Relaxed structures: ZrNbW2N4

Films of ZrNbW2N4 with (11-20) faces were cut to different thicknesses. Each has the bulk's composition, and bare surfaces. The in-plane lattice was held at the bulk's, and all atoms relaxed.

The (11-20) surface of ZrNbW2N4 (P-6m2), 4.4 Å film, relaxed in r2SCAN:
24
Lattice="11.3896 0 0 0 5.0963 0 0 0 15.9376" pbc="T T F"
Zr 0 2.816 6.448
N 1.532 4.246 6.54
N 4.262 4.215 6.532
N 7.128 4.215 6.532
N 9.858 4.246 6.54
Nb 5.695 2.804 6.561
W 2.915 0.563 6.783
W 8.474 0.563 6.783
Zr 0 0.098 7.969
Nb 5.695 0.095 7.969
N 1.352 1.812 7.969
N 4.417 1.827 7.969
N 6.972 1.827 7.969
N 10.038 1.812 7.969
W 2.857 3.172 7.969
W 8.532 3.172 7.969
W 2.915 0.563 9.155
W 8.474 0.563 9.155
Nb 5.695 2.804 9.376
N 1.532 4.246 9.398
N 4.262 4.215 9.406
N 7.128 4.215 9.406
N 9.858 4.246 9.398
Zr 0 2.816 9.489

The (11-20) surface of ZrNbW2N4 (P-6m2), 4.4 Å film, relaxed in PBEsol:
24
Lattice="11.2155 0 0 0 5.0878 0 0 0 15.9376" pbc="T T F"
Zr 0 2.79 6.459
N 1.513 4.231 6.545
N 4.194 4.206 6.532
N 7.021 4.206 6.532
N 9.703 4.231 6.545
Nb 5.608 2.782 6.57
W 2.87 0.573 6.77
W 8.345 0.573 6.77
Zr 0 0.102 7.969
Nb 5.608 0.109 7.969
N 1.356 1.809 7.969
N 4.32 1.815 7.969
N 6.895 1.815 7.969
N 9.86 1.809 7.969
W 2.815 3.205 7.969
W 8.4 3.205 7.969
W 2.87 0.573 9.168
W 8.345 0.573 9.168
Nb 5.608 2.782 9.368
N 1.513 4.231 9.393
N 4.194 4.206 9.405
N 7.021 4.206 9.405
N 9.703 4.231 9.393
Zr 0 2.79 9.479

The (11-20) surface of ZrNbW2N4 (P-6m2), 5.9 Å film, relaxed in r2SCAN:
32
Lattice="11.3896 0 0 0 5.0963 0 0 0 17.4063" pbc="T T F"
Zr 0 2.824 6.393
N 4.263 4.24 6.504
N 7.126 4.24 6.504
N 1.541 4.26 6.513
N 9.849 4.26 6.513
Nb 5.695 2.795 6.603
W 2.9 0.56 6.759
W 8.49 0.56 6.759
Zr 0 0.093 7.924
Nb 5.695 0.082 7.927
N 1.464 1.755 7.894
N 9.925 1.755 7.894
W 2.87 3.251 7.929
W 8.52 3.251 7.929
N 4.294 1.724 7.999
N 7.096 1.724 7.999
N 4.294 4.272 9.407
N 7.096 4.272 9.407
W 2.87 0.703 9.478
W 8.52 0.703 9.478
Zr 0 2.641 9.483
Nb 5.695 2.63 9.48
N 1.464 4.303 9.512
N 9.925 4.303 9.512
W 2.9 3.108 10.647
W 8.49 3.108 10.647
Nb 5.695 0.247 10.803
N 1.541 1.712 10.893
N 4.263 1.691 10.902
N 7.126 1.691 10.902
N 9.849 1.712 10.893
Zr 0 0.275 11.013

The (11-20) surface of ZrNbW2N4 (P-6m2), 5.9 Å film, relaxed in PBEsol:
32
Lattice="11.2155 0 0 0 5.0878 0 0 0 17.4063" pbc="T T F"
Zr 0 2.795 6.404
N 1.514 4.243 6.509
N 4.199 4.229 6.509
N 7.017 4.229 6.509
N 9.702 4.243 6.509
Nb 5.608 2.772 6.619
W 2.85 0.586 6.756
W 8.365 0.586 6.756
Zr 0 0.085 7.921
Nb 5.608 0.079 7.927
N 1.448 1.747 7.915
N 9.768 1.747 7.915
W 2.827 3.271 7.928
W 8.388 3.271 7.928
N 4.216 1.714 8.012
N 7 1.714 8.012
N 4.216 4.258 9.394
N 7 4.258 9.394
W 2.827 0.727 9.479
W 8.388 0.727 9.479
Zr 0 2.629 9.486
Nb 5.608 2.623 9.48
N 1.448 4.291 9.491
N 9.768 4.291 9.491
W 2.85 3.13 10.65
W 8.365 3.13 10.65
Nb 5.608 0.228 10.787
N 1.514 1.699 10.897
N 4.199 1.685 10.897
N 7.017 1.685 10.897
N 9.702 1.699 10.897
Zr 0 0.252 11.002

The (11-20) surface of ZrNbW2N4 (P-6m2), 7.3 Å film, relaxed in r2SCAN:
40
Lattice="11.3896 0 0 0 5.0963 0 0 0 18.8751" pbc="T T F"
Zr 0 2.812 6.368
N 1.554 4.235 6.453
N 9.836 4.235 6.453
Nb 5.695 2.772 6.611
N 4.254 4.238 6.558
N 7.136 4.238 6.558
W 2.888 0.598 6.704
W 8.502 0.598 6.704
Zr 0 0.068 7.839
Nb 5.695 0.087 7.933
N 1.543 1.695 7.945
N 9.846 1.695 7.945
W 2.856 3.276 7.922
W 8.534 3.276 7.922
N 4.249 1.729 8.013
N 7.14 1.729 8.013
W 2.871 0.853 9.438
W 8.519 0.853 9.438
Zr 0 2.623 9.438
Nb 5.695 2.604 9.438
N 1.549 4.243 9.438
N 9.84 4.243 9.438
N 4.254 4.272 9.438
N 7.136 4.272 9.438
Nb 5.695 0.087 10.942
N 1.543 1.695 10.93
N 4.249 1.729 10.862
N 7.14 1.729 10.862
N 9.846 1.695 10.93
Zr 0 0.068 11.036
W 2.856 3.276 10.954
W 8.534 3.276 10.954
W 2.888 0.598 12.171
W 8.502 0.598 12.171
Nb 5.695 2.772 12.264
N 4.254 4.238 12.318
N 7.136 4.238 12.318
N 1.554 4.235 12.422
N 9.836 4.235 12.422
Zr 0 2.812 12.508

The (11-20) surface of ZrNbW2N4 (P-6m2), 7.3 Å film, relaxed in PBEsol:
40
Lattice="11.2155 0 0 0 5.0878 0 0 0 18.8751" pbc="T T F"
Zr 0 2.777 6.404
N 1.531 4.223 6.471
N 4.198 4.225 6.537
N 7.018 4.225 6.537
N 9.685 4.223 6.471
Nb 5.608 2.76 6.623
W 2.85 0.605 6.717
W 8.366 0.605 6.717
Zr 0 0.068 7.848
Nb 5.608 0.076 7.94
N 1.497 1.719 7.942
N 9.718 1.719 7.942
W 2.825 3.285 7.93
W 8.39 3.285 7.93
N 4.182 1.71 8.023
N 7.033 1.71 8.023
W 2.794 0.861 9.438
W 8.421 0.861 9.438
Zr 0 2.617 9.438
Nb 5.608 2.586 9.438
N 1.515 4.25 9.438
N 4.185 4.254 9.438
N 7.031 4.254 9.438
N 9.701 4.25 9.438
Nb 5.608 0.076 10.936
N 1.497 1.719 10.933
N 4.182 1.71 10.852
N 7.033 1.71 10.852
N 9.718 1.719 10.933
W 2.825 3.285 10.945
W 8.39 3.285 10.945
Zr 0 0.068 11.028
W 2.85 0.605 12.158
W 8.366 0.605 12.158
Nb 5.608 2.76 12.252
N 4.198 4.225 12.338
N 7.018 4.225 12.338
N 1.531 4.223 12.404
N 9.685 4.223 12.404
Zr 0 2.777 12.471
